Tetragonal MgHg4S4Te from first principles

MgHg4S4Te was derived from MgCd4S4Te (I-4m2; itself made from CdS by substitution) by replacing Cd by Hg.

We optimised the atoms and lattice with plane-wave r2SCAN in VASP, keeping the symmetry. We then ran the hybrid HSE06 (VASP) on the result. For comparison we relaxed it with PBEsol (VASP) and the machine-learned potential MACE-MPA-0.

Computing times, on virtual CPUs of a shared Intel Xeon server
Method | k-points | One run
r2SCAN (VASP) | 7×7×7 | 4.6 min on 8 CPUs
PBEsol (VASP) | 7×7×7 | 2.8 min on 2 CPUs
MS2 (VASP) | 7×7×7 | 20 min on 2 CPUs
TASK (VASP) | 7×7×7 | 7.6 min on 4 CPUs
HSE06 (VASP) | 4×4×4 | 16 min on 16 CPUs
MACE-MPA-0 | n/a | under 1 s on 1 CPU
One run is the wall time to compute the 10-atom cell from scratch, at fixed geometry with those k-points, plus any analysis of its bands, orbitals and charges, which differs between methods.

Spin-orbit coupling is left out of the properties listed below, though the crystal holds Hg and Te. The formation energy's elemental references include the S8 molecule.

Tetragonal, I-4m2 (No. 119), with a = 4.277 Å, c = 29.583 Å
Mg 2a (0, 0, 0)
S 4f (1/2, 0, 0.1395), 4f (0, 1/2, 0.0416)
Hg 4e (0, 0, 0.4096), 4e (0, 0, 0.1889)
Te 2c (0, 1/2, 1/4)

Mg has 4 S at 2.47 Å.

At 0 K, MACE-MPA-0 finds no imaginary vibration in a supercell of 40 atoms.

Band gap (eV): r2SCAN gives 0.00, HSE06 gives 0.36, PBEsol gives 0.00
Formation energy (eV/atom): r2SCAN gives −0.461, PBEsol gives −0.394, MACE-MPA-0 gives −0.383
Volume per atom (Å³): r2SCAN gives 27.06, PBEsol gives 26.49, MACE-MPA-0 gives 28.10
Bulk modulus (GPa): MACE-MPA-0 gives 45

It has no band gap in r2SCAN.